Relaxed structures: Ga2O3

Biaxial strain was applied to Ga2O3 in the (10-10) plane. Positive strain is tensile. The atoms and the rest of the lattice relaxed, so that the only stress is the imposed one.

Ga2O3 (R-3c), relaxed in optB88-vdW (SIESTA):
{"group": "R-3c", "cell": {"a": 5.098, "c": 13.607}, "sites": [["Ga", "12c", 0, 0, 0.1422], ["O", "18e", 0, 0.3013, 0.25]]}

Ga2O3 (R-3c), +1% biaxial strain in the (10-10) plane, relaxed in r2SCAN (VASP):
{"group": "C2/c", "cell": {"a": 8.588, "b": 5.048, "c": 5.374, "beta": 122.44}, "sites": [["Ga", "8f", 0.1038, 0.2508, 0.0647], ["O", "4e", 0, 0.0532, 0.25], ["O", "8f", 0.1516, 0.4015, 0.7492]]}

Ga2O3 (R-3c), +1% biaxial strain in the (10-10) plane, relaxed in PBEsol (VASP):
{"group": "C2/c", "cell": {"a": 8.602, "b": 5.056, "c": 5.372, "beta": 122.49}, "sites": [["Ga", "8f", 0.1046, 0.2508, 0.0666], ["O", "4e", 0, 0.0529, 0.25], ["O", "8f", 0.1514, 0.4012, 0.7493]]}

Ga2O3 (R-3c), +2% biaxial strain in the (10-10) plane, relaxed in r2SCAN (VASP):
{"group": "C2/c", "cell": {"a": 8.527, "b": 5.098, "c": 5.411, "beta": 122.16}, "sites": [["Ga", "8f", 0.1028, 0.2513, 0.0639], ["O", "4e", 0, 0.0535, 0.25], ["O", "8f", 0.1516, 0.4012, 0.7484]]}

Ga2O3 (R-3c), +2% biaxial strain in the (10-10) plane, relaxed in PBEsol (VASP):
{"group": "C2/c", "cell": {"a": 8.538, "b": 5.106, "c": 5.409, "beta": 122.22}, "sites": [["Ga", "8f", 0.1034, 0.2515, 0.0657], ["O", "4e", 0, 0.0532, 0.25], ["O", "8f", 0.1513, 0.401, 0.7486]]}

Ga2O3 (R-3c), +3% biaxial strain in the (10-10) plane, relaxed in r2SCAN (VASP):
{"group": "C2/c", "cell": {"a": 8.467, "b": 5.148, "c": 5.449, "beta": 121.92}, "sites": [["Ga", "8f", 0.1016, 0.2521, 0.0632], ["O", "4e", 0, 0.0542, 0.25], ["O", "8f", 0.1516, 0.4007, 0.7478]]}

Ga2O3 (R-3c), +3% biaxial strain in the (10-10) plane, relaxed in PBEsol (VASP):
{"group": "C2/c", "cell": {"a": 8.477, "b": 5.156, "c": 5.449, "beta": 122.01}, "sites": [["Ga", "8f", 0.1021, 0.2521, 0.0649], ["O", "4e", 0, 0.0538, 0.25], ["O", "8f", 0.1513, 0.4005, 0.7479]]}

Ga2O3 (R-3c), +3% biaxial strain in the (10-10) plane, relaxed in optB88-vdW (SIESTA):
{"group": "C2/c", "cell": {"a": 8.638, "b": 5.25, "c": 5.525, "beta": 122.25}, "sites": [["Ga", "8f", 0.104, 0.2523, 0.0705], ["O", "4e", 0, 0.0529, 0.25], ["O", "8f", 0.1504, 0.3998, 0.7484]]}

Ga2O3 (R-3c), +3% biaxial strain in the (10-10) plane, other dimensions held, relaxed in r2SCAN (VASP):
{"group": "C2/c", "cell": {"a": 8.657, "b": 5.148, "c": 5.452, "beta": 121.96}, "sites": [["Ga", "8f", 0.1034, 0.2515, 0.0643], ["O", "4e", 0, 0.0546, 0.25], ["O", "8f", 0.1515, 0.4005, 0.7491]]}

Ga2O3 (R-3c), +3% biaxial strain in the (10-10) plane, other dimensions held, relaxed in PBEsol (VASP):
{"group": "C2/c", "cell": {"a": 8.67, "b": 5.156, "c": 5.45, "beta": 122.02}, "sites": [["Ga", "8f", 0.1039, 0.2515, 0.0659], ["O", "4e", 0, 0.0542, 0.25], ["O", "8f", 0.1513, 0.4002, 0.7493]]}
